Relaxed structures: Ga3As2Sb

In Ga3As2Sb, every As atom was replaced by N or P. Each began in the structure of Ga3As2Sb, and the atoms and the lattice relaxed within its symmetry.

Ga3N2Sb (P3m1), unstable to distortion according to a learned potential, relaxed in PBE (VASP):
{"group": "P3m1", "cell": {"a": 3.205, "c": 11.438}, "sites": [["Ga", "1a", 0, 0, 0.7403], ["Ga", "1b", "1/3", "2/3", 0.9727], ["Ga", "1c", "2/3", "1/3", 0.2062], ["N", "1b", "1/3", "2/3", 0.8004], ["N", "1c", "2/3", "1/3", 0.0294], ["Sb", "1a", 0, 0, 0.501]]}

Ga3P2Sb (P3m1), relaxed in PBE (VASP):
{"group": "P3m1", "cell": {"a": 4.06, "c": 9.986}, "sites": [["Ga", "1a", 0, 0, 0.6867], ["Ga", "1b", "1/3", "2/3", 0], ["Ga", "1c", "2/3", "1/3", 0.3112], ["P", "1b", "1/3", "2/3", 0.76], ["P", "1c", "2/3", "1/3", 0.0736], ["Sb", "1a", 0, 0, 0.4184]]}

Ga3P2Sb (P3m1), held on the lattice of Ga3As2Sb, relaxed in PBE (VASP):
{"group": "P3m1", "cell": {"a": 4.183, "c": 10.244}, "sites": [["Ga", "1a", 0, 0, 0.6864], ["Ga", "1b", "1/3", "2/3", 0.9999], ["Ga", "1c", "2/3", "1/3", 0.3119], ["P", "1b", "1/3", "2/3", 0.7606], ["P", "1c", "2/3", "1/3", 0.0748], ["Sb", "1a", 0, 0, 0.4164]]}
